Tetragonal Li2CdFeO3 from first principles

The starting structure is that of Li3MnO3 (P42/mnm), with Mn replaced by Fe, and the Li on one of its sites replaced by Cd.

VASP relaxed the atoms and the lattice in PBE+U, with PBE PAW potentials (Li_sv, O, Fe_pv, Cd), a 520 eV cutoff, Gaussian smearing of 0.05 eV, U = 5.3 eV on Fe d and 3×3×6 k-points along the computed cell's own vectors. r2SCAN was run once at that geometry, with no U, from the same starting spins. The spins are collinear and spin–orbit coupling is left out, so no moment has an orbital part. An atom's moment is the part within a sphere round it, so the atoms' moments needn't add up to the cell's. In a test, such moments on V to Ni lay typically 0.2 to 0.4 μB from measured ordered moments. In a test, a search of spin orders like the one below ended with antiparallel spins for three in four known antiferromagnets, and with parallel ones for seven in eight ferromagnets.

Computing times, on virtual CPUs of a shared server
Method | k-points | Work | Runs | Total CPU time
PBE+U (VASP) | 3×3×6 | 1 cell of 28 atoms, relaxed | 6 | 3.7 h
r2SCAN (VASP) | 3×3×6 | 1 cell of 28 atoms, fixed geometry | 1 | 86 min
A total includes any relaxation, mostly from another method's geometry, and further runs for band edges, spin states, other properties or references, whose cells and meshes can differ.

The PBE+U formation energy is against the pure elements, each relaxed by the same method but with no U on Fe. It includes the fitted corrections of Wang et al. (2021) that the Materials Project uses: −0.687 eV for each O and −2.256 eV for each Fe. In a test on known compounds, such values lay typically 0.05 eV per atom from measured enthalpies, and over 0.18 in one case of ten. It doesn't show whether the crystal is stable against other compounds.

The crystal is tetragonal (P42/mnm). Its 28-atom cell in JSON:
{"lattice_angstrom": [[9.6018, 0.0, 0.0], [0.0, 9.6018, 0.0], [0.0, 0.0, 3.7968]], "species": ["Li", "Li", "Li", "Li", "Li", "Li", "Li", "Li", "O", "O", "O", "O", "O", "O", "O", "O", "O", "O", "O", "O", "Fe", "Fe", "Fe", "Fe", "Cd", "Cd", "Cd", "Cd"], "fractional": [[0.6049, 0.8994, 0.0], [0.3994, 0.8951, 0.5], [0.8994, 0.6049, 0.0], [0.1049, 0.6006, 0.5], [0.8951, 0.3994, 0.5], [0.1006, 0.3951, 0.0], [0.6006, 0.1049, 0.5], [0.3951, 0.1006, 0.0], [0.9068, 0.9068, 0.0], [0.4068, 0.5932, 0.5], [0.5932, 0.4068, 0.5], [0.0932, 0.0932, 0.0], [0.3305, 0.9019, 0.0], [0.5981, 0.8305, 0.5], [0.0981, 0.6695, 0.0], [0.8305, 0.5981, 0.5], [0.1695, 0.4019, 0.5], [0.9019, 0.3305, 0.0], [0.4019, 0.1695, 0.5], [0.6695, 0.0981, 0.0], [0.3813, 0.3813, 0.5], [0.8813, 0.1187, 0.0], [0.1187, 0.8813, 0.0], [0.6187, 0.6187, 0.5], [0.8328, 0.8328, 0.5], [0.3328, 0.6672, 0.0], [0.6672, 0.3328, 0.0], [0.1672, 0.1672, 0.5]]}

Spin moments in μB, in the same order of atoms:
PBE+U: 0.00 0.00 0.00 0.00 0.00 0.00 0.00 0.00 0.00 0.00 0.00 0.00 −0.04 −0.05 −0.05 −0.04 0.04 0.05 0.05 0.04 3.74 3.74 −3.74 −3.74 0.00 0.00 0.00 0.00
r2SCAN: 0.00 0.00 0.00 0.00 0.00 0.00 0.00 0.00 0.00 0.00 0.00 0.00 −0.08 −0.09 −0.09 −0.08 0.08 0.09 0.09 0.08 3.64 3.64 −3.64 −3.64 0.00 0.00 0.00 0.00

Property | Method and value
Net spin moment of the 28-atom cell | PBE+U gives 0.00 μB, r2SCAN gives 0.00 μB
Formation energy | PBE+U gives −1.653 eV/atom
Volume | PBE+U gives 12.50 Å³ per atom

In PBE+U the state given has antiparallel spins that cancel, and a gap at the computed k-points. Its spins started with sizes of 5 μB on Fe. The crystal was first relaxed from a start with parallel spins, and two other patterns of signs were then tried at that geometry. The lower lay 8 meV per atom of Fe below the first state, so it was relaxed in its turn and is the one given. The first had parallel spins, with a net moment of 16.00 μB for this cell. So small a difference leaves the true order open. The relaxation kept the symmetry of the atoms and their starting spins. Any distortions of under 0.02 Å were then averaged out.